Relaxed structures: Nb7Ge

A uniaxial stress strained Nb7Ge along [110]. Positive strain is tensile. The atoms and the rest of the lattice relaxed, so that the only stress is the imposed one.

Nb7Ge (I4/mmm), -3% uniaxial strain along [110], relaxed in r2SCAN (VASP):
{"group": "Fmmm", "cell": {"a": 6.383, "b": 6.665, "c": 13.224}, "sites": [["Ge", "4b", 0, 0, 0.5], ["Nb", "4a", 0, 0, 0], ["Nb", "8i", 0, 0, 0.248], ["Nb", "16j", 0.25, 0.25, 0.1263]]}

Nb7Ge (I4/mmm), -3% uniaxial strain along [110], relaxed in PBEsol (GPAW):
{"group": "Fmmm", "cell": {"a": 6.323, "b": 6.602, "c": 13.069}, "sites": [["Ge", "4b", 0, 0, 0.5], ["Nb", "4a", 0, 0, 0], ["Nb", "8i", 0, 0, 0.2487], ["Nb", "16j", 0.25, 0.25, 0.1265]]}

Nb7Ge (I4/mmm), -1.5% uniaxial strain along [110], relaxed in r2SCAN (VASP):
{"group": "Fmmm", "cell": {"a": 6.482, "b": 6.626, "c": 13.123}, "sites": [["Ge", "4b", 0, 0, 0.5], ["Nb", "4a", 0, 0, 0], ["Nb", "8i", 0, 0, 0.2491], ["Nb", "16j", 0.25, 0.25, 0.1265]]}

Nb7Ge (I4/mmm), -1.5% uniaxial strain along [110], relaxed in PBEsol (GPAW):
{"group": "Fmmm", "cell": {"a": 6.421, "b": 6.562, "c": 12.978}, "sites": [["Ge", "4b", 0, 0, 0.5], ["Nb", "4a", 0, 0, 0], ["Nb", "8i", 0, 0, 0.2497], ["Nb", "16j", 0.25, 0.25, 0.1266]]}

Nb7Ge (I4/mmm), +1.5% uniaxial strain along [110], relaxed in r2SCAN (VASP):
{"group": "Fmmm", "cell": {"a": 6.535, "b": 6.679, "c": 12.989}, "sites": [["Ge", "4b", 0, 0, 0.5], ["Nb", "4a", 0, 0, 0], ["Nb", "8i", 0, 0, 0.25], ["Nb", "16j", 0.25, 0.25, 0.1264]]}

Nb7Ge (I4/mmm), +1.5% uniaxial strain along [110], relaxed in PBEsol (GPAW):
{"group": "Fmmm", "cell": {"a": 6.474, "b": 6.616, "c": 12.844}, "sites": [["Ge", "4b", 0, 0, 0.5], ["Nb", "4a", 0, 0, 0], ["Nb", "8i", 0, 0, 0.2507], ["Nb", "16j", 0.25, 0.25, 0.1265]]}

Nb7Ge (I4/mmm), +3% uniaxial strain along [110], relaxed in r2SCAN (VASP):
{"group": "Fmmm", "cell": {"a": 6.488, "b": 6.778, "c": 12.938}, "sites": [["Ge", "4b", 0, 0, 0.5], ["Nb", "4a", 0, 0, 0], ["Nb", "8i", 0, 0, 0.2502], ["Nb", "16j", 0.25, 0.25, 0.1262]]}

Nb7Ge (I4/mmm), +3% uniaxial strain along [110], relaxed in PBEsol (GPAW):
{"group": "Fmmm", "cell": {"a": 6.43, "b": 6.714, "c": 12.79}, "sites": [["Ge", "4b", 0, 0, 0.5], ["Nb", "4a", 0, 0, 0], ["Nb", "8i", 0, 0, 0.2509], ["Nb", "16j", 0.25, 0.25, 0.1263]]}

Nb7Ge (I4/mmm), +3% uniaxial strain along [110], other dimensions held, relaxed in r2SCAN (VASP):
{"group": "Fmmm", "cell": {"a": 6.581, "b": 6.778, "c": 13.05}, "sites": [["Ge", "4b", 0, 0, 0.5], ["Nb", "4a", 0, 0, 0], ["Nb", "8i", 0, 0, 0.25], ["Nb", "16j", 0.25, 0.25, 0.1265]]}

Nb7Ge (I4/mmm), +3% uniaxial strain along [110], other dimensions held, relaxed in PBEsol (GPAW):
{"group": "Fmmm", "cell": {"a": 6.518, "b": 6.714, "c": 12.905}, "sites": [["Ge", "4b", 0, 0, 0.5], ["Nb", "4a", 0, 0, 0], ["Nb", "8i", 0, 0, 0.2507], ["Nb", "16j", 0.25, 0.25, 0.1266]]}
